Relaxed structures: Ti2Pt

One point defect at a time was put into Ti2Pt: O interstitial; N interstitial. The perfect cell has 27 atoms. Its lattice was held, and the atoms relaxed.

A neutral O interstitial in Ti2Pt (I4/mmm), 27-atom cell, relaxed in r2SCAN:
{"group": "I-4m2", "cell": {"a": 9.445, "c": 9.602}, "sites": [["O", "2d", 0, 0.5, 0.75], ["Pt", "2b", 0, 0, 0.5], ["Pt", "8g", 0.1826, 0.1826, 0], ["Pt", "8i", 0, 0.3133, 0.4911], ["Ti", "4e", 0, 0, 0.1478], ["Ti", "8i", 0, 0.3246, 0.8463], ["Ti", "8i", 0, 0.3369, 0.1585], ["Ti", "16j", 0.1628, 0.1637, 0.6728]]}

A neutral O interstitial in Ti2Pt (I4/mmm), 27-atom cell, relaxed in PBEsol:
{"group": "I-4m2", "cell": {"a": 9.403, "c": 9.474}, "sites": [["O", "2d", 0, 0.5, 0.75], ["Pt", "2b", 0, 0, 0.5], ["Pt", "8g", 0.1844, 0.1844, 0], ["Pt", "8i", 0, 0.3116, 0.4913], ["Ti", "4e", 0, 0, 0.1458], ["Ti", "8i", 0, 0.3248, 0.8477], ["Ti", "8i", 0, 0.3373, 0.1585], ["Ti", "16j", 0.1621, 0.1634, 0.6745]]}

A neutral O interstitial in Ti2Pt (I4/mmm), 27-atom cell, relaxed in r2SCAN+rVV10:
{"group": "I-4m2", "cell": {"a": 9.416, "c": 9.57}, "sites": [["O", "2d", 0, 0.5, 0.75], ["Pt", "2b", 0, 0, 0.5], ["Pt", "8g", 0.1828, 0.1828, 0], ["Pt", "8i", 0, 0.3133, 0.4915], ["Ti", "4e", 0, 0, 0.1475], ["Ti", "8i", 0, 0.3245, 0.8465], ["Ti", "8i", 0, 0.337, 0.1585], ["Ti", "16j", 0.1628, 0.1636, 0.6731]]}

A neutral N interstitial in Ti2Pt (I4/mmm), 27-atom cell, relaxed in r2SCAN:
{"group": "I4mm", "cell": {"a": 9.445, "c": 9.602}, "sites": [["N", "2a", 0, 0, 0.8366], ["Pt", "2a", 0, 0, 0.0486], ["Pt", "8c", 0.1815, 0.1815, 0.5018], ["Pt", "8d", 0, 0.3275, 0.0037], ["Ti", "2a", 0, 0, 0.3488], ["Ti", "2a", 0, 0, 0.6319], ["Ti", "8c", 0.1569, 0.1569, 0.8316], ["Ti", "8c", 0.1675, 0.1675, 0.1784], ["Ti", "8d", 0, 0.3353, 0.6628], ["Ti", "8d", 0, 0.3358, 0.3437]]}

A neutral N interstitial in Ti2Pt (I4/mmm), 27-atom cell, relaxed in PBEsol:
{"group": "I4mm", "cell": {"a": 9.403, "c": 9.474}, "sites": [["N", "2a", 0, 0, 0.8345], ["Pt", "2a", 0, 0, 0.0478], ["Pt", "8c", 0.1837, 0.1837, 0.5015], ["Pt", "8d", 0, 0.3237, 0.0046], ["Ti", "2a", 0, 0, 0.3505], ["Ti", "2a", 0, 0, 0.6285], ["Ti", "8c", 0.1563, 0.1563, 0.8298], ["Ti", "8c", 0.1672, 0.1672, 0.1806], ["Ti", "8d", 0, 0.3357, 0.6621], ["Ti", "8d", 0, 0.337, 0.3445]]}

A neutral N interstitial in Ti2Pt (I4/mmm), 27-atom cell, relaxed in r2SCAN+rVV10:
{"group": "I4mm", "cell": {"a": 9.416, "c": 9.57}, "sites": [["N", "2a", 0, 0, 0.8363], ["Pt", "2a", 0, 0, 0.0484], ["Pt", "8c", 0.1818, 0.1818, 0.5018], ["Pt", "8d", 0, 0.327, 0.0038], ["Ti", "2a", 0, 0, 0.3492], ["Ti", "2a", 0, 0, 0.6313], ["Ti", "8c", 0.157, 0.157, 0.8313], ["Ti", "8c", 0.1674, 0.1674, 0.1787], ["Ti", "8d", 0, 0.3354, 0.6628], ["Ti", "8d", 0, 0.336, 0.3438]]}
